Relaxed structures: Ti2NbW3Al10

Biaxial strain was applied to Ti2NbW3Al10 in the (110) plane. Positive strain is tensile. The atoms and the rest of the lattice relaxed, so that the only stress is the imposed one.

Ti2NbW3Al10 (P4mm), -1.5% biaxial strain in the (110) plane, relaxed in LDA (VASP):
{"group": "Cmm2", "cell": {"a": 5.322, "b": 5.441, "c": 16.142}, "sites": [["Al", "2a", 0, 0, 0.0023], ["Al", "2a", 0, 0, 0.4971], ["Al", "4c", 0.25, 0.25, 0.1238], ["Al", "4c", 0.25, 0.25, 0.372], ["Al", "4c", 0.25, 0.25, 0.6295], ["Al", "4c", 0.25, 0.25, 0.8748], ["Nb", "2b", 0, 0.5, 0.5057], ["Ti", "2a", 0, 0, 0.2478], ["Ti", "2b", 0, 0.5, 0.7509], ["W", "2a", 0, 0, 0.7527], ["W", "2b", 0, 0.5, 0.2485], ["W", "2b", 0, 0.5, 0.9946]]}

Ti2NbW3Al10 (P4mm), +1.5% biaxial strain in the (110) plane, relaxed in LDA (VASP):
{"group": "Cmm2", "cell": {"a": 5.37, "b": 5.484, "c": 16.634}, "sites": [["Al", "2a", 0, 0, 0.5034], ["Al", "2a", 0, 0, 0.9973], ["Al", "4c", 0.25, 0.25, 0.1253], ["Al", "4c", 0.25, 0.25, 0.3697], ["Al", "4c", 0.25, 0.25, 0.6289], ["Al", "4c", 0.25, 0.25, 0.8759], ["Nb", "2b", 0, 0.5, 0.4938], ["Ti", "2a", 0, 0, 0.7525], ["Ti", "2b", 0, 0.5, 0.2487], ["W", "2a", 0, 0, 0.247], ["W", "2b", 0, 0.5, 0.0059], ["W", "2b", 0, 0.5, 0.7519]]}

Ti2NbW3Al10 (P4mm), +3% biaxial strain in the (110) plane, relaxed in LDA (VASP):
{"group": "Cmm2", "cell": {"a": 5.34, "b": 5.565, "c": 16.879}, "sites": [["Al", "2a", 0, 0, 0.5037], ["Al", "2a", 0, 0, 0.997], ["Al", "4c", 0.25, 0.25, 0.1254], ["Al", "4c", 0.25, 0.25, 0.3693], ["Al", "4c", 0.25, 0.25, 0.6295], ["Al", "4c", 0.25, 0.25, 0.8756], ["Nb", "2b", 0, 0.5, 0.4936], ["Ti", "2a", 0, 0, 0.7527], ["Ti", "2b", 0, 0.5, 0.2485], ["W", "2a", 0, 0, 0.2468], ["W", "2b", 0, 0.5, 0.0062], ["W", "2b", 0, 0.5, 0.7521]]}

Ti2NbW3Al10 (P4mm), +3% biaxial strain in the (110) plane, other dimensions held, relaxed in LDA (VASP):
{"group": "Cmm2", "cell": {"a": 5.403, "b": 5.565, "c": 16.879}, "sites": [["Al", "2a", 0, 0, 0.5036], ["Al", "2a", 0, 0, 0.9971], ["Al", "4c", 0.25, 0.25, 0.1254], ["Al", "4c", 0.25, 0.25, 0.369], ["Al", "4c", 0.25, 0.25, 0.6297], ["Al", "4c", 0.25, 0.25, 0.8757], ["Nb", "2b", 0, 0.5, 0.4934], ["Ti", "2a", 0, 0, 0.7528], ["Ti", "2b", 0, 0.5, 0.2484], ["W", "2a", 0, 0, 0.2467], ["W", "2b", 0, 0.5, 0.0063], ["W", "2b", 0, 0.5, 0.7522]]}
